Relaxed structures: CaYB2O6

In CaYB2O6, one B atom in 8 was replaced by C or Al. All runs used one cell of 40 atoms, in which the atoms and the lattice relaxed.

C substituting for B in CaYB2O6 (R-3), 1 in 8, relaxed in r2SCAN (VASP):
{"group": "R3", "cell": {"a": 10.032, "c": 16.912}, "sites": [["B", "3a", 0, 0, 0.2485], ["B", "9b", 0.1651, 0.8313, 0.0855], ["B", "9b", 0.1655, 0.832, 0.5808], ["C", "3a", 0, 0, 0.7525], ["Ca", "3a", 0, 0, 0.9993], ["Ca", "9b", 0.0019, 0.4996, 0.9995], ["O", "9b", 0.0046, 0.3674, 0.7526], ["O", "9b", 0.0057, 0.8744, 0.7524], ["O", "9b", 0.0257, 0.826, 0.085], ["O", "9b", 0.0313, 0.6929, 0.5803], ["O", "9b", 0.0339, 0.1946, 0.5823], ["O", "9b", 0.1383, 0.003, 0.248], ["O", "9b", 0.1633, 0.4678, 0.579], ["O", "9b", 0.1698, 0.697, 0.0862], ["Y", "3a", 0, 0, 0.5006], ["Y", "9b", 0.1666, 0.3384, 0.8348]]}

C substituting for B in CaYB2O6 (R-3), 1 in 8, relaxed in PBEsol (VASP):
{"group": "R3", "cell": {"a": 10.0, "c": 16.81}, "sites": [["B", "3a", 0, 0, 0.2485], ["B", "9b", 0.1651, 0.8313, 0.0855], ["B", "9b", 0.1656, 0.832, 0.5807], ["C", "3a", 0, 0, 0.7526], ["Ca", "3a", 0, 0, 0.9992], ["Ca", "9b", 0.002, 0.4996, 0.9994], ["O", "9b", 0.0043, 0.3663, 0.7526], ["O", "9b", 0.0059, 0.8738, 0.7525], ["O", "9b", 0.025, 0.8263, 0.085], ["O", "9b", 0.0304, 0.6922, 0.5803], ["O", "9b", 0.0329, 0.1937, 0.5823], ["O", "9b", 0.139, 0.0026, 0.248], ["O", "9b", 0.1634, 0.4688, 0.579], ["O", "9b", 0.1696, 0.696, 0.0862], ["Y", "3a", 0, 0, 0.5006], ["Y", "9b", 0.1667, 0.3387, 0.8348]]}

Al substituting for B in CaYB2O6 (R-3), 1 in 8, relaxed in r2SCAN (VASP):
{"group": "R3", "cell": {"a": 9.918, "c": 16.675}, "sites": [["Al", "3a", 0, 0, 0.6854], ["B", "3a", 0, 0, 0.2308], ["B", "9b", 0.0002, 0.5119, 0.7539], ["B", "9b", 0.014, 0.5205, 0.2605], ["Ca", "3a", 0, 0, 0.0091], ["Ca", "9b", 0.0383, 0.5018, 0.9948], ["O", "9b", 0.0094, 0.8016, 0.0812], ["O", "9b", 0.0097, 0.6525, 0.2438], ["O", "9b", 0.0175, 0.3836, 0.7588], ["O", "9b", 0.0418, 0.1727, 0.6104], ["O", "9b", 0.1523, 0.0374, 0.2347], ["O", "9b", 0.1599, 0.4504, 0.5897], ["O", "9b", 0.1684, 0.1094, 0.7521], ["O", "9b", 0.181, 0.6982, 0.0852], ["Y", "3a", 0, 0, 0.5013], ["Y", "9b", 0.0478, 0.5234, 0.4929]]}

Al substituting for B in CaYB2O6 (R-3), 1 in 8, relaxed in PBEsol (VASP):
{"group": "R3", "cell": {"a": 9.88, "c": 16.575}, "sites": [["Al", "3a", 0, 0, 0.686], ["B", "3a", 0, 0, 0.2303], ["B", "9b", 0.0006, 0.5136, 0.754], ["B", "9b", 0.0129, 0.5209, 0.2605], ["Ca", "3a", 0, 0, 0.0095], ["Ca", "9b", 0.0379, 0.5011, 0.9947], ["O", "9b", 0.0069, 0.8005, 0.0809], ["O", "9b", 0.0086, 0.6539, 0.2438], ["O", "9b", 0.0174, 0.384, 0.7585], ["O", "9b", 0.0422, 0.1731, 0.6102], ["O", "9b", 0.1532, 0.0368, 0.2342], ["O", "9b", 0.1611, 0.4522, 0.5898], ["O", "9b", 0.17, 0.1076, 0.7533], ["O", "9b", 0.1793, 0.6958, 0.0856], ["Y", "3a", 0, 0, 0.5014], ["Y", "9b", 0.0495, 0.5232, 0.4922]]}
